Relaxed structures: Mg3B2O6

In Mg3B2O6, one Mg atom in 12 (site 2 of 2) was replaced by Ca, Cu or In. All runs used one cell of 44 atoms, in which the atoms and the lattice relaxed.

Ca substituting for Mg (site 2 of 2) in Mg3B2O6 (Pnnm), 1 in 12, relaxed in PBEsol (VASP):
{"group": "C2/m", "cell": {"a": 9.091, "b": 16.781, "c": 7.06, "beta": 129.34}, "sites": [["B", "4i", 0.1304, 0, 0.2315], ["B", "4i", 0.1423, 0.5, 0.2295], ["B", "8j", 0.101, 0.2523, 0.7439], ["Ca", "2d", 0, 0.5, 0.5], ["Mg", "2c", 0, 0, 0.5], ["Mg", "4g", 0, 0.2515, 0], ["Mg", "8j", 0.2439, 0.157, 0.4941], ["Mg", "8j", 0.2449, 0.094, 0.9911], ["O", "4i", 0.0431, 0.5, 0.8517], ["O", "4i", 0.0436, 0, 0.8201], ["O", "8j", 0.046, 0.3224, 0.791], ["O", "8j", 0.0494, 0.1825, 0.7965], ["O", "8j", 0.2165, 0.251, 0.6793], ["O", "8j", 0.2251, 0.0713, 0.2711], ["O", "8j", 0.25, 0.0702, 0.6997]]}

Cu substituting for Mg (site 2 of 2) in Mg3B2O6 (Pnnm), 1 in 12, spin-polarized, relaxed in PBEsol (VASP):
{"group": "C2/m", "cell": {"a": 8.968, "b": 16.836, "c": 6.984, "beta": 129.26}, "sites": [["B", "4i", 0.091, 0, 0.2323], ["B", "4i", 0.0977, 0.5, 0.2454], ["B", "8j", 0.1456, 0.2493, 0.7426], ["Cu", "2d", 0, 0.5, 0.5], ["Mg", "2c", 0, 0, 0.5], ["Mg", "4g", 0, 0.251, 0], ["Mg", "8j", 0.2456, 0.0931, 0.9987], ["Mg", "8j", 0.2496, 0.1563, 0.4971], ["O", "4i", 0.1947, 0, 0.1482], ["O", "4i", 0.2108, 0.5, 0.1764], ["O", "8j", 0.0363, 0.25, 0.3246], ["O", "8j", 0.0437, 0.4307, 0.2989], ["O", "8j", 0.0493, 0.0699, 0.3006], ["O", "8j", 0.2486, 0.1811, 0.2015], ["O", "8j", 0.2499, 0.1793, 0.7955]]}

In substituting for Mg (site 2 of 2) in Mg3B2O6 (Pnnm), 1 in 12, relaxed in PBEsol (VASP):
{"group": "C2/m", "cell": {"a": 9.104, "b": 16.799, "c": 7.085, "beta": 129.24}, "sites": [["B", "4i", 0.1245, 0, 0.227], ["B", "4i", 0.1425, 0.5, 0.2283], ["B", "8j", 0.1016, 0.2521, 0.7445], ["In", "2d", 0, 0.5, 0.5], ["Mg", "2c", 0, 0, 0.5], ["Mg", "4g", 0, 0.2503, 0], ["Mg", "8j", 0.2454, 0.0944, 0.99], ["Mg", "8j", 0.2455, 0.1571, 0.4951], ["O", "4i", 0.0456, 0.5, 0.8586], ["O", "4i", 0.0465, 0, 0.8184], ["O", "8j", 0.0473, 0.3218, 0.7938], ["O", "8j", 0.0492, 0.1822, 0.7947], ["O", "8j", 0.2167, 0.2514, 0.6795], ["O", "8j", 0.2171, 0.0717, 0.2623], ["O", "8j", 0.2495, 0.4299, 0.3022]]}
